Relaxed structures: TaSSe

The S and Se atoms of TaSSe were arranged in different patterns on the sites that they share. All patterns used one cell of 12 atoms with 8 of these sites, and the atoms and the lattice relaxed.

TaSSe (R3m), relaxed in PBE+D3(BJ):
{"group": "R3m", "cell": {"a": 3.383, "c": 18.384}, "sites": [["S", "3a", 0, 0, 0.2478], ["Se", "3a", 0, 0, 0.7558], ["Ta", "3a", 0, 0, 0.9964]]}

TaSSe (P2/m), relaxed in PBE+D3(BJ):
{"group": "P2/m", "cell": {"a": 5.844, "b": 3.384, "c": 6.384, "beta": 104.97}, "sites": [["S", "2n", 0.2353, 0.5, 0.2444], ["Se", "2m", 0.2557, 0, 0.7226], ["Ta", "1a", 0, 0, 0], ["Ta", "1e", 0.5, 0.5, 0]]}

TaSSe (C2), relaxed in PBE+D3(BJ):
{"group": "C2", "cell": {"a": 11.72, "b": 6.757, "c": 7.292, "beta": 122.12}, "sites": [["S", "4c", 0.0015, 0.75, 0.7514], ["S", "4c", 0.2474, 0.0006, 0.2443], ["Se", "4c", 0.0069, 0.2504, 0.272], ["Se", "4c", 0.2421, 0.9988, 0.7235], ["Ta", "2a", 0, 0.506, 0], ["Ta", "2a", 0, 0.9949, 0], ["Ta", "4c", 0.248, 0.7499, 0.9994]]}

TaSSe (P21/m), relaxed in PBE+D3(BJ):
{"group": "P2_1/m", "cell": {"a": 5.85, "b": 3.387, "c": 6.515, "beta": 108.5}, "sites": [["S", "2e", 0.4974, 0.25, 0.7518], ["Se", "2e", 0.0137, 0.25, 0.2722], ["Ta", "2e", 0.2574, 0.25, 0.0005]]}
